Relaxed structures: AcTlTe2

In AcTlTe2, a fraction x of the Ac atoms was replaced by Y. Every composition used one cell of 12 atoms with 3 of these sites, and the atoms and the lattice relaxed.

AcTlTe2 (R-3m), relaxed in HSE06:
{"group": "R-3m", "cell": {"a": 4.805, "c": 24.436}, "sites": [["Ac", "3b", 0, 0, 0.5], ["Te", "6c", 0, 0, 0.2426], ["Tl", "3a", 0, 0, 0]]}

AcTlTe2 (R-3m), relaxed in PBEsol:
{"group": "R-3m", "cell": {"a": 4.723, "c": 23.851}, "sites": [["Ac", "3b", 0, 0, 0.5], ["Te", "6c", 0, 0, 0.2447], ["Tl", "3a", 0, 0, 0]]}

AcTlTe2 (R-3m), relaxed in r2SCAN:
{"group": "R-3m", "cell": {"a": 4.819, "c": 24.345}, "sites": [["Ac", "3b", 0, 0, 0.5], ["Te", "6c", 0, 0, 0.2432], ["Tl", "3a", 0, 0, 0]]}

Ac2YTl3Te6 (C2/m), relaxed in PBEsol:
{"group": "C2/m", "cell": {"a": 7.987, "b": 13.807, "c": 8.39, "beta": 108.48}, "sites": [["Ac", "4h", 0, 0.1659, 0.5], ["Te", "4i", 0.2367, 0.5, 0.268], ["Te", "8j", 0.2326, 0.3427, 0.7266], ["Tl", "2a", 0, 0, 0], ["Tl", "4g", 0, 0.3288, 0], ["Y", "2d", 0, 0.5, 0.5]]}

Ac2YTl3Te6 (C2/m), relaxed in r2SCAN:
{"group": "C2/m", "cell": {"a": 8.149, "b": 14.091, "c": 8.562, "beta": 108.48}, "sites": [["Ac", "4h", 0, 0.1662, 0.5], ["Te", "4i", 0.239, 0.5, 0.2734], ["Te", "8j", 0.2313, 0.3427, 0.722], ["Tl", "2a", 0, 0, 0], ["Tl", "4g", 0, 0.3306, 0], ["Y", "2d", 0, 0.5, 0.5]]}

AcY2Tl3Te6 (C2/m), relaxed in PBEsol:
{"group": "C2/m", "cell": {"a": 7.776, "b": 13.441, "c": 8.389, "beta": 107.98}, "sites": [["Ac", "2d", 0, 0.5, 0.5], ["Te", "4i", 0.2201, 0, 0.719], ["Te", "8j", 0.2484, 0.1761, 0.2749], ["Tl", "2a", 0, 0, 0], ["Tl", "4g", 0, 0.3398, 0], ["Y", "4h", 0, 0.1676, 0.5]]}

AcY2Tl3Te6 (C2/m), relaxed in r2SCAN:
{"group": "C2/m", "cell": {"a": 7.935, "b": 13.719, "c": 8.555, "beta": 108.0}, "sites": [["Ac", "2d", 0, 0.5, 0.5], ["Te", "4i", 0.2191, 0, 0.7148], ["Te", "8j", 0.2496, 0.3238, 0.7198], ["Tl", "2a", 0, 0, 0], ["Tl", "4g", 0, 0.3383, 0], ["Y", "4h", 0, 0.1672, 0.5]]}

YTlTe2 (R-3m), relaxed in HSE06:
{"group": "R-3m", "cell": {"a": 4.443, "c": 24.496}, "sites": [["Te", "6c", 0, 0, 0.2374], ["Tl", "3a", 0, 0, 0], ["Y", "3b", 0, 0, 0.5]]}
